Relaxed structures: Ba2ZrS4

In Ba2ZrS4, every S atom was replaced by O or Te. Each began in the structure of Ba2ZrS4, and the atoms and the lattice relaxed within its symmetry.

Ba2ZrS4 (I4/mmm), relaxed in PBE (VASP):
{"group": "I4/mmm", "cell": {"a": 4.999, "c": 15.881}, "sites": [["Ba", "4e", 0, 0, 0.3582], ["S", "4c", 0, 0.5, 0], ["S", "4e", 0, 0, 0.1629], ["Zr", "2a", 0, 0, 0]]}

Ba2ZrO4 (I4/mmm), relaxed in PBE (VASP):
{"group": "I4/mmm", "cell": {"a": 4.229, "c": 13.617}, "sites": [["Ba", "4e", 0, 0, 0.353], ["O", "4c", 0, 0.5, 0], ["O", "4e", 0, 0, 0.1565], ["Zr", "2a", 0, 0, 0]]}
